Relaxed structures: MgSeO3

In MgSeO3, one O atom in 24 (site 2 of 2) was replaced by P or S. All runs used one cell of 40 atoms, in which the atoms and the lattice relaxed.

MgSeO3 (Pnma), relaxed in r2SCAN (VASP):
{"group": "Pnma", "cell": {"a": 5.914, "b": 7.643, "c": 5.002}, "sites": [["Mg", "4a", 0, 0, 0], ["O", "4c", 0.0683, 0.25, 0.8221], ["O", "8d", 0.1825, 0.0779, 0.361], ["Se", "4c", 0.0206, 0.25, 0.4819]]}

MgSeO3 (Pnma), relaxed in PBEsol (VASP):
{"group": "Pnma", "cell": {"a": 5.879, "b": 7.612, "c": 5.021}, "sites": [["Mg", "4a", 0, 0, 0], ["O", "4c", 0.0706, 0.25, 0.8226], ["O", "8d", 0.1809, 0.0771, 0.3581], ["Se", "4c", 0.0154, 0.25, 0.4827]]}

P substituting for O (site 2 of 2) in MgSeO3 (Pnma), 1 in 24, spin-polarized, relaxed in r2SCAN (VASP):
40
Lattice="-6.0766 -0.0123 -5.1155 6.0011 -0.0507 -5.0274 -0.0125 -7.7449 -5.1196" pbc="T T T"
P 1.057 -7.3 -13.475
Se -0.1 -5.641 -12.652
O 0.255 -5.737 -10.933
Mg -0.015 -7.748 -10.184
Se -2.932 -5.878 -10.073
Se 3.094 -5.825 -10.07
Mg -0.079 -3.89 -10.089
O -1.905 -7.167 -9.518
O 4.005 -7.176 -9.472
O -2.04 -4.525 -9.456
O 4.075 -4.539 -9.434
O -0.563 -2.049 -9.273
O -3.494 -1.995 -8.549
O 2.6 -2.032 -8.528
O 1.112 -7.136 -8.354
O 1.094 -4.481 -8.319
O -5.039 -4.365 -8.343
Se 0.148 -5.818 -7.767
Mg -3.068 -3.899 -7.651
Mg 2.972 -3.906 -7.596
Se -0.215 -1.957 -7.578
O -1.145 -3.288 -6.944
O 4.873 -3.296 -6.871
O -1.178 -0.651 -6.935
O -2.556 -5.799 -6.732
O 3.355 -5.844 -6.671
O 0.369 -5.829 -6.062
O -4.129 -0.686 -5.854
O -4.145 -3.299 -5.807
O 1.858 -3.296 -5.776
O 1.865 -0.659 -5.724
Se -3.168 -1.985 -5.217
Mg 5.822 -0.095 -5.205
Mg -0.046 -3.899 -5.147
Se 2.807 -1.985 -5.147
O -0.419 -1.959 -4.19
Se -0.08 -2.042 -2.507
Mg -2.718 -0.023 -2.504
Mg 2.99 -0.04 -2.518
O -0.989 -0.666 -1.889

P substituting for O (site 2 of 2) in MgSeO3 (Pnma), 1 in 24, spin-polarized, relaxed in PBEsol (VASP):
40
Lattice="-6.0429 -0.0118 -5.1416 5.9527 -0.0543 -5.035 -0.0174 -7.7013 -5.1391" pbc="T T T"
P 1.02 -7.257 -13.526
Se -0.162 -5.601 -12.69
O -2.712 -5.832 -11.832
O 0.242 -5.708 -10.97
Mg -0.02 -7.708 -10.235
Se -2.961 -5.861 -10.107
Se 3.026 -5.794 -10.101
Mg -0.099 -3.869 -10.125
O -1.916 -7.147 -9.543
O 3.956 -7.144 -9.485
O -2.056 -4.502 -9.471
O 4.022 -4.506 -9.441
O -0.583 -2.032 -9.309
O -3.498 -1.979 -8.579
O 2.552 -2.015 -8.545
O 1.092 -7.102 -8.407
O 1.061 -4.447 -8.363
O -5.032 -4.32 -8.388
Se 0.107 -5.791 -7.795
Mg -3.056 -3.88 -7.675
Mg 2.937 -3.89 -7.615
Se -0.179 -1.94 -7.614
O -1.14 -3.264 -6.956
O 4.838 -3.297 -6.868
O -1.152 -0.627 -6.942
O -2.538 -5.768 -6.759
O 0.372 -5.801 -6.082
O -4.107 -0.668 -5.882
O -4.112 -3.284 -5.845
O 1.85 -3.289 -5.807
O 1.878 -0.653 -5.78
Mg -0.055 -3.878 -5.171
Se -3.125 -1.967 -5.232
Se 2.819 -1.984 -5.155
O -0.425 -1.954 -4.215
Se -0.042 -2.047 -2.529
Mg -2.714 -0.04 -2.498
Mg 2.971 -0.036 -2.522
O -0.97 -0.665 -1.897
Mg -0.177 -0.044 -0.184

S substituting for O (site 2 of 2) in MgSeO3 (Pnma), 1 in 24, relaxed in r2SCAN (VASP):
40
Lattice="-6.0388 -0.023 -5.0814 5.9989 -0.0064 -5.0347 -0.0308 -7.7304 -5.0804" pbc="T T T"
S 1.026 -7.283 -13.36
Se -0.052 -5.588 -12.634
O 0.287 -5.696 -10.936
Mg -0.04 -7.729 -10.156
Se -2.909 -5.809 -10.046
Se 3.106 -5.795 -10.034
Mg -0.055 -3.843 -10.043
O -1.916 -7.121 -9.462
O 4.041 -7.125 -9.432
O -1.977 -4.482 -9.427
O 4.075 -4.49 -9.421
O -0.521 -1.995 -9.216
O -3.458 -1.983 -8.503
O 2.598 -1.962 -8.493
O 1.089 -7.112 -8.321
O 1.093 -4.462 -8.288
O -4.989 -4.366 -8.28
Se 0.138 -5.79 -7.726
Mg -3.03 -3.886 -7.606
Mg 2.962 -3.86 -7.582
Se -0.224 -1.935 -7.507
O -1.14 -3.302 -6.91
O 4.879 -3.27 -6.881
O -1.236 -0.686 -6.853
O -2.576 -5.814 -6.7
O 3.376 -5.794 -6.676
O 0.374 -5.813 -6.02
O -4.142 -3.294 -5.755
O 1.867 -3.272 -5.758
O -4.132 -0.679 -5.815
O 1.889 -0.629 -5.699
Se -3.168 -1.976 -5.179
Mg -0.042 -3.882 -5.135
Se 2.822 -1.96 -5.133
O -0.421 -1.955 -4.178
Se -0.082 -2.033 -2.496
Mg -2.725 -0.028 -2.521
Mg 2.981 -0.019 -2.517
O -0.995 -0.672 -1.868
Mg -0.12 -0.046 -0.165

S substituting for O (site 2 of 2) in MgSeO3 (Pnma), 1 in 24, relaxed in PBEsol (VASP):
40
Lattice="-6.005 -0.028 -5.1048 5.955 -0.0046 -5.0458 -0.0401 -7.6867 -5.1003" pbc="T T T"
S 0.993 -7.237 -13.417
Se -0.116 -5.541 -12.67
O 0.276 -5.668 -10.973
Mg -0.05 -7.686 -10.2
Se -2.938 -5.786 -10.082
Se 3.039 -5.76 -10.068
Mg -0.07 -3.821 -10.078
O -1.928 -7.095 -9.483
O 3.989 -7.089 -9.444
O -1.991 -4.454 -9.444
O 4.026 -4.454 -9.431
O -0.541 -1.977 -9.252
O -3.462 -1.969 -8.535
O 2.554 -1.947 -8.515
O 1.061 -7.077 -8.374
O 1.065 -4.428 -8.333
O -4.982 -4.327 -8.329
Se 0.095 -5.757 -7.753
Mg -3.018 -3.869 -7.631
Mg 2.929 -3.84 -7.606
Se -0.194 -1.916 -7.539
O -1.13 -3.29 -6.926
O 4.852 -3.273 -6.884
O -1.223 -0.676 -6.852
O -2.558 -5.784 -6.726
O 3.354 -5.765 -6.698
O 0.376 -5.785 -6.041
O -4.11 -3.286 -5.796
O 1.858 -3.263 -5.792
O -4.104 -0.669 -5.848
O 1.899 -0.619 -5.756
Mg -0.049 -3.862 -5.157
Se -3.122 -1.965 -5.195
Se 2.833 -1.956 -5.144
O -0.427 -1.949 -4.201
Se -0.043 -2.039 -2.517
Mg -2.719 -0.046 -2.514
Mg 2.962 -0.012 -2.523
O -0.979 -0.679 -1.871
Mg -0.122 -0.048 -0.168
